Crystal record: CaLi5 (P6/mmm)

CaLi5 was modelled from CaPd5 (P6/mmm) by replacing Pd by Zn, then replacing Zn by Pt, then replacing Pt by Li.

Structure relaxed by PBE in the program VASP. Relaxed separately: the machine-learned potential SevenNet-0 and r2SCAN (VASP).

Computing times, on virtual CPUs of a shared server
Method | k-points | One run
PBE (VASP) | 9×9×9 | 92 s on 1 CPU
r2SCAN (VASP) | 9×9×9 | 5.1 min on 1 CPU
SevenNet-0 | n/a | under 1 s on 1 CPU
One run is the wall time to compute the 6-atom cell from scratch, at fixed geometry with those k-points, plus any analysis of its bands, orbitals and charges, which differs between methods.

The density of states is a broadened average over interpolated bands, and can be 20% or more from the value at the Fermi level itself.

The crystal is hexagonal (P6/mmm). Its primitive cell in POSCAR format:
CaLi5
1.0
5.9941 0 0
-2.9971 5.1911 0
0 0 4.6951
Ca Li
1 5
Direct
0 0 0
0.3333 0.6667 0
0.6667 0.3333 0
0.5 0 0.5
0.5 0.5 0.5
0 0.5 0.5

Property | Method and value
Formation energy (eV/atom) | PBE gives 0.019, SevenNet-0 gives 0.017
Volume per atom (Å³) | PBE gives 24.35, SevenNet-0 gives 23.80, r2SCAN gives 25.14
Bulk modulus (GPa) | SevenNet-0 gives 19
Density of states at E_F (states/eV per atom) | PBE gives 0.60, r2SCAN gives 0.54
Shear modulus (GPa) | SevenNet-0 gives 9
Highest phonon at Γ (cm⁻¹) | PBE gives 369, SevenNet-0 gives 314

It has no band gap in PBE.

At 0 K, PBE finds it unstable, with imaginary vibration at the zone centre (down to 53i cm⁻¹), though local-orbital LDA in the program SIESTA finds no imaginary vibration at the zone centre.